Crystal record: Y2AsTe (R3m)

This crystal was modelled from Sc2AsTe (R3m) by replacing Sc by Y.

r2SCAN: meta-GGA DFT (our DFT code), gave the structure
PBEsol: plane-wave DFT (our DFT code), relaxed for itself

Computing times, on virtual CPUs of a shared AMD EPYC server
Method | k-points | One run
r2SCAN (our DFT code) | 11×11×11 | 84 s on 1 CPU
PBEsol (our DFT code) | 11×11×11 | 61 s on 1 CPU
SCAN+rVV10 (VASP) | 11×11×11 | not given
r2SCAN+SOC (our DFT code) | 11×11×11 | 2.1 min on 2 CPUs
HSE06 (our DFT code) | 9×9×9 | 60 s on 8 CPUs
One run is the wall time to compute the 4-atom cell from scratch, at fixed geometry with those k-points, plus any analysis of its bands, orbitals and charges, which differs between methods.

The plasma energy is the unscreened one, from the bands' slopes on the Fermi surface, which was sampled on a fine grid of its own, and not on the k-mesh. It is not the plasmon's energy, which is shifted by transitions between bands. Among metals that have been measured, Drude fits to optical data mostly come within 10% of such values for simple and noble metals. They are up to about 40% lower for transition metals and their compounds, and lower still for strongly correlated ones. The mean over directions is a root mean square, and can be far from the value in any one direction: here the values in the basal plane and along c differ by a factor of up to 2.7. The resistivity is only the part that phonons cause in a perfect, ordered crystal, by the Boltzmann equation with harmonic phonons and no thermal expansion. In tests, half of 74 compounds measured 1.1 to 2 times r2SCAN's value, or 1.2 to 2.1 times PBEsol's, in part from their defects. A quarter measured more, carbides often several times as much, and a few about a third less than was computed. The mean over directions is the inverse of the mean conductivity, and is near a polycrystal's value.

Method | Formation energy (eV/atom) | Volume per atom (Å³) | Resistivity from phonons at 300 K (mean over directions), in μΩ cm | Drude plasma energy (mean over directions), in eV
r2SCAN | −1.733 | 27.16 | 47.8 | 2.94
PBEsol | −1.534 | 26.08 | 35.5 | 2.99

It has no band gap in r2SCAN, and the states at the Fermi level are mainly Y d. It has none in HSE06 either.

At 0 K, r2SCAN finds no imaginary vibration in a supercell of 256 atoms.

{"space_group": "R3m (No. 160, hexagonal axes)", "abc_angstrom": [4.145, 4.145, 21.907], "angles": [90, 90, 120], "sites": [["Y", "3a", 0, 0, 0.0002], ["Y", "3a", 0, 0, 0.1901], ["As", "3a", 0, 0, 0.5929], ["Te", "3a", 0, 0, 0.7626]]}